Relaxed structures: HfS2

A uniaxial stress strained a sheet of HfS2 along a shortest lattice vector. Positive strain is tensile. The atoms and the rest of the lattice relaxed, so that the only stress is the imposed one.

A sheet of HfS2, -2% uniaxial strain along a shortest lattice vector, relaxed in PBE (ABINIT):
3
Lattice="3.5782 0 0 -1.7891 3.1735 0 0 0 15.9081" pbc="T T F"
S 1.789 1.069 6.495
Hf 0 0 7.954
S 0 2.105 9.413

A sheet of HfS2, -1% uniaxial strain along a shortest lattice vector, relaxed in PBE (ABINIT):
3
Lattice="3.6147 0 0 -1.8074 3.1679 0 0 0 15.9081" pbc="T T F"
S 1.807 1.061 6.502
Hf 0 0 7.954
S 0 2.107 9.406

A sheet of HfS2, +1% uniaxial strain along a shortest lattice vector, relaxed in PBE (ABINIT):
3
Lattice="3.6877 0 0 -1.8439 3.1562 0 0 0 15.9081" pbc="T T F"
S 1.844 1.047 6.516
Hf 0 0 7.954
S 0 2.109 9.392

A sheet of HfS2, +2% uniaxial strain along a shortest lattice vector, relaxed in PBE (ABINIT):
3
Lattice="3.7243 0 0 -1.8621 3.1502 0 0 0 15.9081" pbc="T T F"
S 1.862 1.04 6.522
Hf 0 0 7.954
S 0 2.11 9.386

A sheet of HfS2, +2% uniaxial strain along a shortest lattice vector, other dimensions held, relaxed in PBE (ABINIT):
3
Lattice="3.7243 0 0 -1.8621 3.1621 0 0 0 15.9081" pbc="T T F"
S 1.862 1.045 6.526
Hf 0 0 7.954
S 0 2.117 9.382
